Relaxed structures: SnSiO4

One point defect at a time was put into SnSiO4: Si vacancy; Li interstitial. The perfect cell has 24 atoms. Its lattice was held, and the atoms relaxed.

A neutral Si vacancy in SnSiO4 (Cmmm), 24-atom cell, spin-polarized, relaxed in PBEsol (VASP):
{"group": "Immm", "cell": {"a": 6.275, "b": 6.437, "c": 11.826}, "sites": [["O", "4e", 0.2223, 0.5, 0.5], ["O", "4f", 0.2145, 0.5, 0], ["O", "8l", 0, 0.175, 0.3806], ["O", "8l", 0, 0.1867, 0.1551], ["O", "8m", 0.2185, 0.5, 0.2494], ["Si", "2c", 0, 0, 0.5], ["Si", "4i", 0, 0, 0.2601], ["Sn", "4j", 0, 0.5, 0.1249], ["Sn", "4j", 0, 0.5, 0.3781]]}

A neutral Li interstitial in SnSiO4 (Cmmm), 24-atom cell, relaxed in PBEsol (VASP):
{"group": "C2", "cell": {"a": 8.99, "b": 11.826, "c": 6.275, "beta": 134.27}, "sites": [["Li", "2b", 0, 0.6225, 0.5], ["O", "4c", 0.0646, 0.6226, 0.8395], ["O", "4c", 0.0729, 0.874, 0.839], ["O", "4c", 0.073, 0.3711, 0.8391], ["O", "4c", 0.0838, 0.1226, 0.8436], ["O", "4c", 0.224, 0.7427, 0.6934], ["O", "4c", 0.224, 0.5025, 0.6934], ["O", "4c", 0.2312, 0.252, 0.7079], ["O", "4c", 0.2312, 0.9932, 0.7079], ["Si", "4c", 0.247, 0.7501, 0.9955], ["Si", "4c", 0.247, 0.495, 0.9956], ["Sn", "4c", 0.2283, 0.1226, 0.5026], ["Sn", "4c", 0.25, 0.3726, 0.5]]}
